Trigonal Y2CoAuO6 from first principles

This crystal was derived from La2CoCuO6 (R-3) by replacing La by Y, then replacing Cu by Au.

Method
r2SCAN: meta-GGA DFT (VASP), gave the structure
HSE06: hybrid DFT (VASP), at the r2SCAN geometry
PBEsol: plane-wave DFT (Quantum ESPRESSO), relaxed for itself

Computing times, on virtual CPUs of a shared Intel Xeon server
Method | k-points | One run
r2SCAN (VASP) | 6×6×6 | not given
r2SCAN (GPAW) | 6×6×6 | 8.7 min on 8 CPUs
PBEsol (Quantum ESPRESSO) | 6×6×6 | not given
HSE06 (VASP) | 3×3×3 | not given
M06-SX (VASP) | 3×3×3 | not given
RPA@r2SCAN (VASP) | n/a | not given
One run is the wall time to compute the 10-atom cell from scratch, at fixed geometry with those k-points, plus any analysis of its bands, orbitals and charges, which differs between methods. The RPA's time for a cell covers about twenty starts of its program, on the primitive cell and several k-meshes, which count as one run.

A machine-learned potential finds that this structure, once disturbed, distorts and gains at least 133 meV per atom. The spins were started parallel, and another order may lie lower.

Structure
Trigonal, R-3 (No. 148, hexagonal axes), with a = 5.659 Å, c = 12.804 Å
O 18f (0.0415, 0.4106, 0.2527)
Co 3b (0, 0, 1/2)
Au 3a (0, 0, 0)
Y 6c (0, 0, 0.2689)

Y has 6 O at 2.23 to 2.43 Å; Co has 6 O at 1.91 Å; Au has 6 O at 2.20 Å.

Properties
Property | Method and value
Band gap (eV) | r2SCAN gives 0.73, HSE06 gives 1.66, PBEsol gives 0.18
Formation energy (eV/atom) | r2SCAN gives −2.186, PBEsol gives −1.997
Spin moment per atom (μB) | r2SCAN gives 0.20, HSE06 gives 0.20, PBEsol gives 0.20
Volume per atom (Å³) | r2SCAN gives 11.83, PBEsol gives 11.67

In r2SCAN the valence edge is mainly O p and Au d; the conduction edge is mainly Au d, O p and Co d. In GPAW, r2SCAN gives a band gap of 0.00 eV. With 8×8×8 k-points in place of 6×6×6, r2SCAN gives a band gap of 0.00 eV. G0W0@r2SCAN in the program VASP has no result, as it needs a gap in the underlying bands, and they have none. evGW@r2SCAN in the program VASP has no result, as it needs a gap in the underlying bands, and they have none.

Stability
At 0 K, the machine-learned potential PET-OMat-S finds it unstable against strain. The RPA's numerical error is about 5 meV per atom in a crystal with a clear gap and 15 in one without (40 in a magnetic metal), or at times three times that, so it doesn't resolve smaller differences. Its formation energies count from magnetic elements whose own energies can be 0.1 to 0.2 eV per atom off. In RPA@r2SCAN (VASP), at the r2SCAN geometry, this crystal's formation energy from the elements is −2.054 eV/atom.